Relaxed structures: HfWSn2Si4O16

One point defect at a time was put into HfWSn2Si4O16: W-on-Si antisite (site 2 of 3); Hf-on-Si antisite (site 2 of 3). The perfect cell has 24 atoms. Its lattice was held, and the atoms relaxed.

A neutral W-on-Si antisite (site 2 of 3) in HfWSn2Si4O16 (P-4m2), 24-atom cell, relaxed in PBEsol (VASP):
24
Lattice="3.2699 5.0298 0 -3.8885 2.528 4.638 3.8885 -2.528 4.638" pbc="T T T"
O -0.91 0.759 1.599
W 0.589 5.122 2.338
O 0.191 3.214 3.046
O 3.09 2.012 3.202
O 5.693 2.964 3.156
O -2.469 1.773 3.46
O 1.239 0.55 3.642
O 2.049 4.483 3.911
Sn 1.502 2.555 4.503
Si 0.073 0.074 4.657
O 5.251 1.285 5.44
O -0.214 1.495 5.376
O -2.099 3.634 5.533
O 4.011 4.113 5.757
O 2.745 1.776 5.97
O 0.635 3.608 6.131
O 0.375 6.374 6.115
W 2.534 0.011 6.755
Hf -1.15 2.511 6.941
Si 0.49 4.998 6.961
O 2.821 2.866 8.338
O 0.249 1.954 8.418
Si 1.559 2.413 9.267
Sn 3.141 4.835 9.272

A neutral Hf-on-Si antisite (site 2 of 3) in HfWSn2Si4O16 (P-4m2), 24-atom cell, relaxed in PBEsol (VASP):
24
Lattice="3.2699 5.0298 0 -3.8885 2.528 4.638 3.8885 -2.528 4.638" pbc="T T T"
Si 1.567 2.46 0.03
O 4.309 3.878 1.505
O 2.294 5.606 1.483
Hf 2.747 -0.002 2.323
Si 4.382 2.513 2.379
W 0.494 5.042 2.397
O 3.062 2.052 3.225
O 5.702 2.976 3.225
O -2.289 1.793 3.287
O 0.006 3.261 3.289
O 1.268 0.555 3.706
O 2.015 4.519 3.879
Sn 1.471 2.613 4.554
Sn -0.484 7.469 4.553
Si 0.04 0.065 4.668
O -0.194 1.462 5.458
O -2.086 3.59 5.456
O 4.795 0.987 5.68
O 3.973 4.038 5.676
O 2.583 1.946 6.119
O 0.567 3.675 6.145
Hf 2.75 -0.002 6.493
O 0.333 1.972 8.35
O 2.859 3.037 8.514
